Relaxed structures: UNi2B2C

In UNi2B2C, every Ni atom was replaced by Co or Au. Each began in the structure of UNi2B2C, and the atoms and the lattice relaxed within its symmetry.

UNi2B2C (I4/mmm), spin-polarized, relaxed in PBEsol (VASP):
{"group": "I4/mmm", "cell": {"a": 3.446, "c": 10.464}, "sites": [["B", "4e", 0, 0, 0.3559], ["C", "2b", 0, 0, 0.5], ["Ni", "4d", 0, 0.5, 0.25], ["U", "2a", 0, 0, 0]]}

UNi2B2C (I4/mmm), spin-polarized, relaxed in N12 (VASP):
{"group": "I4/mmm", "cell": {"a": 3.471, "c": 10.395}, "sites": [["B", "4e", 0, 0, 0.3572], ["C", "2b", 0, 0, 0.5], ["Ni", "4d", 0, 0.5, 0.25], ["U", "2a", 0, 0, 0]]}

UAu2B2C (I4/mmm), spin-polarized, unstable to distortion according to a learned potential, relaxed in N12 (VASP):
{"group": "I4/mmm", "cell": {"a": 3.797, "c": 11.173}, "sites": [["Au", "4d", 0, 0.5, 0.25], ["B", "4e", 0, 0, 0.3714], ["C", "2b", 0, 0, 0.5], ["U", "2a", 0, 0, 0]]}

UAu2B2C (I4/mmm), spin-polarized, unstable to distortion according to a learned potential, relaxed in r2SCAN (VASP):
{"group": "I4/mmm", "cell": {"a": 3.855, "c": 11.305}, "sites": [["Au", "4d", 0, 0.5, 0.25], ["B", "4e", 0, 0, 0.3716], ["C", "2b", 0, 0, 0.5], ["U", "2a", 0, 0, 0]]}
